Relaxed structures: Cd4STe3

In Cd4STe3, every Cd atom was replaced by Mg or Zn. Each began in the structure of Cd4STe3, and the atoms and the lattice relaxed within its symmetry.

Cd4STe3 (Amm2), relaxed in HSE06 (our DFT code):
{"group": "Amm2", "cell": {"a": 4.524, "b": 9.058, "c": 12.765}, "sites": [["Cd", "2b", 0.5, 0, 0.5003], ["Cd", "2b", 0.5, 0, 0.986], ["Cd", "4d", 0, 0.2319, 0.7574], ["S", "2a", 0, 0, 0.8764], ["Te", "2a", 0, 0, 0.372], ["Te", "4e", 0.5, 0.2474, 0.1252]]}

Cd4STe3 (Amm2), relaxed in LDA (our DFT code):
{"group": "Amm2", "cell": {"a": 4.423, "b": 8.849, "c": 12.453}, "sites": [["Cd", "2b", 0.5, 0, 0.5008], ["Cd", "2b", 0.5, 0, 0.985], ["Cd", "4d", 0, 0.2317, 0.7575], ["S", "2a", 0, 0, 0.8767], ["Te", "2a", 0, 0, 0.372], ["Te", "4e", 0.5, 0.2465, 0.1252]]}

Cd4STe3 (Amm2), relaxed in MS-PBEl (VASP):
{"group": "Amm2", "cell": {"a": 4.544, "b": 9.08, "c": 12.786}, "sites": [["Cd", "2b", 0.5, 0, 0.4998], ["Cd", "2b", 0.5, 0, 0.9874], ["Cd", "4d", 0, 0.233, 0.7569], ["S", "2a", 0, 0, 0.8765], ["Te", "2a", 0, 0, 0.3722], ["Te", "4e", 0.5, 0.2482, 0.1252]]}

Cd4STe3 (Amm2), relaxed in r2SCAN+D3(BJ) (VASP):
{"group": "Amm2", "cell": {"a": 4.499, "b": 9.009, "c": 12.677}, "sites": [["Cd", "2b", 0.5, 0, 0.5005], ["Cd", "2b", 0.5, 0, 0.9854], ["Cd", "4d", 0, 0.2315, 0.7575], ["S", "2a", 0, 0, 0.8769], ["Te", "2a", 0, 0, 0.3718], ["Te", "4e", 0.5, 0.2469, 0.1252]]}

Cd4STe3 (Amm2), relaxed in B1WC (VASP):
{"group": "Amm2", "cell": {"a": 4.468, "b": 8.946, "c": 12.573}, "sites": [["Cd", "2b", 0.5, 0, 0.5004], ["Cd", "2b", 0.5, 0, 0.9855], ["Cd", "4d", 0, 0.2315, 0.7574], ["S", "2a", 0, 0, 0.877], ["Te", "2a", 0, 0, 0.3717], ["Te", "4e", 0.5, 0.247, 0.1252]]}

Mg4STe3 (Amm2), relaxed in PBEsol (VASP):
{"group": "Amm2", "cell": {"a": 4.409, "b": 8.847, "c": 12.438}, "sites": [["Mg", "2b", 0.5, 0, 0.501], ["Mg", "2b", 0.5, 0, 0.9821], ["Mg", "4d", 0, 0.2283, 0.7591], ["S", "2a", 0, 0, 0.8769], ["Te", "2a", 0, 0, 0.3708], ["Te", "4e", 0.5, 0.2453, 0.1255]]}

Mg4STe3 (Amm2), relaxed in r2SCAN (our DFT code):
{"group": "Amm2", "cell": {"a": 4.426, "b": 8.877, "c": 12.497}, "sites": [["Mg", "2b", 0.5, 0, 0.5009], ["Mg", "2b", 0.5, 0, 0.9826], ["Mg", "4d", 0, 0.2291, 0.7589], ["S", "2a", 0, 0, 0.8762], ["Te", "2a", 0, 0, 0.3715], ["Te", "4e", 0.5, 0.2461, 0.1255]]}

Mg4STe3 (Amm2), relaxed in LDA (our DFT code):
{"group": "Amm2", "cell": {"a": 4.363, "b": 8.752, "c": 12.299}, "sites": [["Mg", "2b", 0.5, 0, 0.5009], ["Mg", "2b", 0.5, 0, 0.9823], ["Mg", "4d", 0, 0.2286, 0.759], ["S", "2a", 0, 0, 0.877], ["Te", "2a", 0, 0, 0.3709], ["Te", "4e", 0.5, 0.2453, 0.1255]]}

Mg4STe3 (Amm2), relaxed in MS-PBEl (VASP):
{"group": "Amm2", "cell": {"a": 4.461, "b": 8.946, "c": 12.607}, "sites": [["Mg", "2b", 0.5, 0, 0.5009], ["Mg", "2b", 0.5, 0, 0.9828], ["Mg", "4d", 0, 0.2291, 0.7588], ["S", "2a", 0, 0, 0.8759], ["Te", "2a", 0, 0, 0.3717], ["Te", "4e", 0.5, 0.2463, 0.1255]]}

Mg4STe3 (Amm2), relaxed in r2SCAN+D3(BJ) (VASP):
{"group": "Amm2", "cell": {"a": 4.396, "b": 8.818, "c": 12.407}, "sites": [["Mg", "2b", 0.5, 0, 0.5012], ["Mg", "2b", 0.5, 0, 0.9821], ["Mg", "4d", 0, 0.2289, 0.759], ["S", "2a", 0, 0, 0.8764], ["Te", "2a", 0, 0, 0.3714], ["Te", "4e", 0.5, 0.2455, 0.1254]]}

Mg4STe3 (Amm2), relaxed in B1WC (VASP):
{"group": "Amm2", "cell": {"a": 4.394, "b": 8.821, "c": 12.382}, "sites": [["Mg", "2b", 0.5, 0, 0.501], ["Mg", "2b", 0.5, 0, 0.9822], ["Mg", "4d", 0, 0.2283, 0.7591], ["S", "2a", 0, 0, 0.8769], ["Te", "2a", 0, 0, 0.3708], ["Te", "4e", 0.5, 0.2454, 0.1255]]}

Zn4STe3 (Amm2), relaxed in LDA (our DFT code):
{"group": "Amm2", "cell": {"a": 4.129, "b": 8.252, "c": 11.613}, "sites": [["S", "2a", 0, 0, 0.876], ["Te", "2a", 0, 0, 0.3724], ["Te", "4e", 0.5, 0.2486, 0.1253], ["Zn", "2b", 0.5, 0, 0.4999], ["Zn", "2b", 0.5, 0, 0.985], ["Zn", "4d", 0, 0.2303, 0.7581]]}

Zn4STe3 (Amm2), relaxed in r2SCAN+D3(BJ) (VASP):
{"group": "Amm2", "cell": {"a": 4.182, "b": 8.361, "c": 11.783}, "sites": [["S", "2a", 0, 0, 0.876], ["Te", "2a", 0, 0, 0.3725], ["Te", "4e", 0.5, 0.2486, 0.1253], ["Zn", "2b", 0.5, 0, 0.5002], ["Zn", "2b", 0.5, 0, 0.9848], ["Zn", "4d", 0, 0.23, 0.758]]}
